Relaxed structures: In2SbAs

One point defect at a time was put into strained In2SbAs: Sb vacancy; In-on-Sb antisite. The perfect cell has 32 atoms. Its lattice was held, and the atoms relaxed.

In2SbAs (P-4m2), under +2% of biaxial strain in the (001) plane, relaxed in PBE (VASP):
{"group": "P-4m2", "cell": {"a": 4.63, "c": 6.267}, "sites": [["As", "1c", 0.5, 0.5, 0.5], ["In", "2g", 0, 0.5, 0.2666], ["Sb", "1a", 0, 0, 0]]}

A neutral Sb vacancy in In2SbAs (P-4m2), under +2% of biaxial strain in the (001) plane, 32-atom cell, spin-polarized, relaxed in PBE (VASP):
{"group": "Fmm2", "cell": {"a": 18.519, "b": 18.519, "c": 12.535}, "sites": [["As", "16e", 0.1234, 0.1227, 0.2478], ["As", "16e", 0.1286, 0.1243, 0.7538], ["In", "8c", 0, 0.1283, 0.1302], ["In", "8c", 0, 0.1442, 0.659], ["In", "8d", 0.0896, 0, 0.3694], ["In", "8d", 0.1299, 0, 0.8738], ["In", "16e", 0.1283, 0.2461, 0.3639], ["In", "16e", 0.2484, 0.1202, 0.1294], ["Sb", "4a", 0, 0, 0.001], ["Sb", "8b", 0.25, 0.25, 0.0034], ["Sb", "8c", 0, 0.2477, 0.4921], ["Sb", "8d", 0.2335, 0, 0.4895]]}

A neutral In-on-Sb antisite in In2SbAs (P-4m2), under +2% of biaxial strain in the (001) plane, 32-atom cell, relaxed in PBE (VASP):
{"group": "I-42m", "cell": {"a": 13.095, "c": 12.535}, "sites": [["As", "16j", 0.0008, 0.2509, 0.2477], ["In", "2b", 0, 0, 0.5], ["In", "8i", 0.1217, 0.1217, 0.6378], ["In", "8i", 0.1261, 0.1261, 0.1321], ["In", "16j", 0.124, 0.3737, 0.3672], ["Sb", "2a", 0, 0, 0], ["Sb", "4c", 0, 0.5, 0], ["Sb", "8i", 0.2471, 0.2471, 0.5004]]}
